Relaxed structures: Nb4Zn3Ga6Si3

In Nb4Zn3Ga6Si3, every Ga atom was replaced by Al or In. Each began in the structure of Nb4Zn3Ga6Si3, and the atoms and the lattice relaxed within its symmetry.

Nb4Zn3Al6Si3 (Pmm2), held on the lattice of Nb4Zn3Ga6Si3, relaxed in PBEsol (VASP):
{"group": "Pmm2", "cell": {"a": 3.688, "b": 7.396, "c": 8.739}, "sites": [["Al", "1a", 0, 0, 0.0066], ["Al", "1a", 0, 0, 0.4911], ["Al", "1b", 0, 0.5, 0.5015], ["Al", "1b", 0, 0.5, 0.9982], ["Al", "2h", 0.5, 0.2497, 0.497], ["Nb", "1c", 0.5, 0, 0.7442], ["Nb", "1d", 0.5, 0.5, 0.7449], ["Nb", "2g", 0, 0.2617, 0.2527], ["Si", "1d", 0.5, 0.5, 0.2435], ["Si", "2g", 0, 0.2494, 0.7651], ["Zn", "1c", 0.5, 0, 0.2391], ["Zn", "2h", 0.5, 0.2503, 0.0007]]}
